Relaxed structures: In5P3As2

A uniaxial stress strained In5P3As2 along [010]. Positive strain is tensile. Indices refer to the conventional cell of the ordered crystal (Cm). On the cubic axes of the simpler crystal in which P and As aren't told apart, [010] is of the type <110>. The atoms and the rest of the lattice relaxed, so that the only stress is the imposed one.

In5P3As2 (Cm), -2.4% uniaxial strain along [010], relaxed in r2SCAN (VASP):
{"group": "Cm", "cell": {"a": 14.073, "b": 4.133, "c": 10.41, "beta": 118.93}, "sites": [["As", "2a", 0.0999, 0.5, 0.1479], ["As", "2a", 0.2027, 0, 0.5557], ["In", "2a", 0.0964, 0.5, 0.3982], ["In", "2a", 0.1993, 0, 0.8067], ["In", "2a", 0.3032, 0.5, 0.2009], ["In", "2a", 0.4032, 0, 0.5983], ["In", "2a", 0.4938, 0.5, 0.9899], ["P", "2a", 0.0006, 0, 0.7485], ["P", "2a", 0.3003, 0.5, 0.9532], ["P", "2a", 0.4007, 0, 0.3508]]}

In5P3As2 (Cm), -2.4% uniaxial strain along [010], relaxed in PBEsol (VASP):
{"group": "Cm", "cell": {"a": 14.02, "b": 4.12, "c": 10.37, "beta": 118.96}, "sites": [["As", "2a", 0.1, 0.5, 0.1478], ["As", "2a", 0.2028, 0, 0.556], ["In", "2a", 0.0963, 0.5, 0.3982], ["In", "2a", 0.1993, 0, 0.8071], ["In", "2a", 0.3034, 0.5, 0.201], ["In", "2a", 0.4033, 0, 0.5982], ["In", "2a", 0.4936, 0.5, 0.9894], ["P", "2a", 0.0005, 0, 0.7483], ["P", "2a", 0.3003, 0.5, 0.9533], ["P", "2a", 0.4006, 0, 0.3507]]}

In5P3As2 (Cm), -1.2% uniaxial strain along [010], relaxed in r2SCAN (VASP):
{"group": "Cm", "cell": {"a": 14.055, "b": 4.184, "c": 10.388, "beta": 119.23}, "sites": [["As", "2a", 0.0995, 0.5, 0.1472], ["As", "2a", 0.2023, 0, 0.5552], ["In", "2a", 0.0968, 0.5, 0.3989], ["In", "2a", 0.1997, 0, 0.8074], ["In", "2a", 0.3036, 0.5, 0.2015], ["In", "2a", 0.4036, 0, 0.5989], ["In", "2a", 0.4942, 0.5, 0.9904], ["P", "2a", 0.0002, 0, 0.7479], ["P", "2a", 0.2999, 0.5, 0.9526], ["P", "2a", 0.4003, 0, 0.3502]]}

In5P3As2 (Cm), -1.2% uniaxial strain along [010], relaxed in PBEsol (VASP):
{"group": "Cm", "cell": {"a": 14.001, "b": 4.17, "c": 10.346, "beta": 119.26}, "sites": [["As", "2a", 0.0995, 0.5, 0.1471], ["As", "2a", 0.2024, 0, 0.5554], ["In", "2a", 0.0967, 0.5, 0.3989], ["In", "2a", 0.1997, 0, 0.8077], ["In", "2a", 0.3038, 0.5, 0.2016], ["In", "2a", 0.4038, 0, 0.5989], ["In", "2a", 0.494, 0.5, 0.99], ["P", "2a", 0.0001, 0, 0.7477], ["P", "2a", 0.2998, 0.5, 0.9526], ["P", "2a", 0.4002, 0, 0.3501]]}

In5P3As2 (Cm), +1.2% uniaxial strain along [010], relaxed in r2SCAN (VASP):
{"group": "Cm", "cell": {"a": 14.021, "b": 4.285, "c": 10.342, "beta": 119.87}, "sites": [["As", "2a", 0.0986, 0.5, 0.146], ["As", "2a", 0.2015, 0, 0.554], ["In", "2a", 0.0977, 0.5, 0.4001], ["In", "2a", 0.2005, 0, 0.8086], ["In", "2a", 0.3043, 0.5, 0.2027], ["In", "2a", 0.4044, 0, 0.6], ["In", "2a", 0.4949, 0.5, 0.9915], ["P", "2a", 0.2991, 0.5, 0.9515], ["P", "2a", 0.3995, 0, 0.349], ["P", "2a", 0.4994, 0.5, 0.7467]]}

In5P3As2 (Cm), +1.2% uniaxial strain along [010], relaxed in PBEsol (VASP):
{"group": "Cm", "cell": {"a": 13.964, "b": 4.272, "c": 10.298, "beta": 119.9}, "sites": [["As", "2a", 0.2984, 0.5, 0.4458], ["As", "2a", 0.4014, 0, 0.8542], ["In", "2a", 0.0053, 0, 0.0089], ["In", "2a", 0.0953, 0.5, 0.3999], ["In", "2a", 0.1955, 0, 0.7972], ["In", "2a", 0.2994, 0.5, 0.1909], ["In", "2a", 0.4025, 0, 0.5998], ["P", "2a", 0.0007, 0, 0.2535], ["P", "2a", 0.1006, 0.5, 0.6512], ["P", "2a", 0.2009, 0, 0.0485]]}

In5P3As2 (Cm), +2.4% uniaxial strain along [010], relaxed in r2SCAN (VASP):
{"group": "Cm", "cell": {"a": 14.005, "b": 4.336, "c": 10.319, "beta": 120.2}, "sites": [["As", "2a", 0.0982, 0.5, 0.1453], ["As", "2a", 0.2012, 0, 0.5535], ["In", "2a", 0.0981, 0.5, 0.4007], ["In", "2a", 0.2009, 0, 0.8092], ["In", "2a", 0.3047, 0.5, 0.2032], ["In", "2a", 0.4048, 0, 0.6006], ["In", "2a", 0.4953, 0.5, 0.992], ["P", "2a", 0.2987, 0.5, 0.9509], ["P", "2a", 0.3991, 0, 0.3484], ["P", "2a", 0.499, 0.5, 0.7461]]}

In5P3As2 (Cm), +2.4% uniaxial strain along [010], relaxed in PBEsol (VASP):
{"group": "Cm", "cell": {"a": 13.947, "b": 4.322, "c": 10.275, "beta": 120.24}, "sites": [["As", "2a", 0.0981, 0.5, 0.1451], ["As", "2a", 0.2013, 0, 0.5537], ["In", "2a", 0.098, 0.5, 0.4008], ["In", "2a", 0.201, 0, 0.8096], ["In", "2a", 0.3049, 0.5, 0.2034], ["In", "2a", 0.4051, 0, 0.6007], ["In", "2a", 0.4951, 0.5, 0.9917], ["P", "2a", 0.2987, 0.5, 0.9509], ["P", "2a", 0.399, 0, 0.3483], ["P", "2a", 0.4989, 0.5, 0.7459]]}

In5P3As2 (Cm), +2.4% uniaxial strain along [010], other dimensions held, relaxed in r2SCAN (VASP):
{"group": "Cm", "cell": {"a": 14.038, "b": 4.336, "c": 10.365, "beta": 119.53}, "sites": [["As", "2a", 0.0982, 0.5, 0.1454], ["As", "2a", 0.2011, 0, 0.5533], ["In", "2a", 0.098, 0.5, 0.4006], ["In", "2a", 0.2009, 0, 0.809], ["In", "2a", 0.3046, 0.5, 0.2032], ["In", "2a", 0.4048, 0, 0.6006], ["In", "2a", 0.4953, 0.5, 0.9921], ["P", "2a", 0.2988, 0.5, 0.951], ["P", "2a", 0.3992, 0, 0.3486], ["P", "2a", 0.4992, 0.5, 0.7463]]}

In5P3As2 (Cm), +2.4% uniaxial strain along [010], other dimensions held, relaxed in PBEsol (VASP):
{"group": "Cm", "cell": {"a": 13.98, "b": 4.322, "c": 10.321, "beta": 119.57}, "sites": [["As", "2a", 0.0982, 0.5, 0.1452], ["As", "2a", 0.2011, 0, 0.5535], ["In", "2a", 0.0979, 0.5, 0.4007], ["In", "2a", 0.2009, 0, 0.8094], ["In", "2a", 0.3049, 0.5, 0.2033], ["In", "2a", 0.405, 0, 0.6007], ["In", "2a", 0.4951, 0.5, 0.9918], ["P", "2a", 0.2987, 0.5, 0.951], ["P", "2a", 0.3991, 0, 0.3484], ["P", "2a", 0.4991, 0.5, 0.7461]]}
